Relaxed structures: Kr

A uniaxial stress strained pure Kr along [1-100]. Positive strain is tensile. The atoms and the rest of the lattice relaxed, so that the only stress is the imposed one.

Kr (P63/mmc), -1% uniaxial strain along [1-100], relaxed in HSE06+D3 (VASP):
{"group": "Cmcm", "cell": {"a": 4.304, "b": 7.354, "c": 7.01}, "sites": [["Kr", "4c", 0, 0.3318, 0.75]]}

Kr (P63/mmc), -1% uniaxial strain along [1-100], relaxed in rVV10 (VASP):
{"group": "Cmcm", "cell": {"a": 3.923, "b": 6.696, "c": 6.387}, "sites": [["Kr", "4c", 0, 0.3314, 0.75]]}

Kr (P63/mmc), -1% uniaxial strain along [1-100], relaxed in r2SCAN+D3(BJ) (our DFT code):
{"group": "Cmcm", "cell": {"a": 4.049, "b": 6.914, "c": 6.592}, "sites": [["Kr", "4c", 0, 0.3316, 0.75]]}

Kr (P63/mmc), -1% uniaxial strain along [1-100], relaxed in LDA (GPAW):
{"group": "Cmcm", "cell": {"a": 3.783, "b": 6.452, "c": 6.163}, "sites": [["Kr", "4c", 0, 0.3317, 0.75]]}

Kr (P63/mmc), +1% uniaxial strain along [1-100], relaxed in HSE06+D3 (VASP):
{"group": "Cmcm", "cell": {"a": 4.273, "b": 7.502, "c": 6.99}, "sites": [["Kr", "4c", 0, 0.3347, 0.25]]}

Kr (P63/mmc), +1% uniaxial strain along [1-100], relaxed in rVV10 (VASP):
{"group": "Cmcm", "cell": {"a": 3.892, "b": 6.831, "c": 6.368}, "sites": [["Kr", "4c", 0, 0.3346, 0.25]]}

Kr (P63/mmc), +1% uniaxial strain along [1-100], relaxed in r2SCAN+D3(BJ) (our DFT code):
{"group": "Cmcm", "cell": {"a": 4.019, "b": 7.054, "c": 6.573}, "sites": [["Kr", "4c", 0, 0.3347, 0.25]]}

Kr (P63/mmc), +1% uniaxial strain along [1-100], relaxed in LDA (GPAW):
{"group": "Cmcm", "cell": {"a": 3.753, "b": 6.582, "c": 6.141}, "sites": [["Kr", "4c", 0, 0.3346, 0.25]]}

Kr (P63/mmc), +2% uniaxial strain along [1-100], relaxed in HSE06+D3 (VASP):
{"group": "Cmcm", "cell": {"a": 4.261, "b": 7.576, "c": 6.978}, "sites": [["Kr", "4c", 0, 0.336, 0.25]]}

Kr (P63/mmc), +2% uniaxial strain along [1-100], relaxed in rVV10 (VASP):
{"group": "Cmcm", "cell": {"a": 3.88, "b": 6.899, "c": 6.356}, "sites": [["Kr", "4c", 0, 0.3357, 0.25]]}

Kr (P63/mmc), +2% uniaxial strain along [1-100], relaxed in r2SCAN+D3(BJ) (our DFT code):
{"group": "Cmcm", "cell": {"a": 4.008, "b": 7.124, "c": 6.561}, "sites": [["Kr", "4c", 0, 0.3358, 0.25]]}

Kr (P63/mmc), +2% uniaxial strain along [1-100], relaxed in LDA (GPAW):
{"group": "Cmcm", "cell": {"a": 3.741, "b": 6.647, "c": 6.128}, "sites": [["Kr", "4c", 0, 0.3359, 0.25]]}

Kr (P63/mmc), +2% uniaxial strain along [1-100], other dimensions held, relaxed in HSE06+D3 (VASP):
{"group": "Cmcm", "cell": {"a": 4.288, "b": 7.576, "c": 6.999}, "sites": [["Kr", "4c", 0, 0.3352, 0.25]]}

Kr (P63/mmc), +2% uniaxial strain along [1-100], other dimensions held, relaxed in rVV10 (VASP):
{"group": "Cmcm", "cell": {"a": 3.905, "b": 6.899, "c": 6.377}, "sites": [["Kr", "4c", 0, 0.3347, 0.25]]}

Kr (P63/mmc), +2% uniaxial strain along [1-100], other dimensions held, relaxed in r2SCAN+D3(BJ) (our DFT code):
{"group": "Cmcm", "cell": {"a": 4.032, "b": 7.124, "c": 6.581}, "sites": [["Kr", "4c", 0, 0.335, 0.25]]}
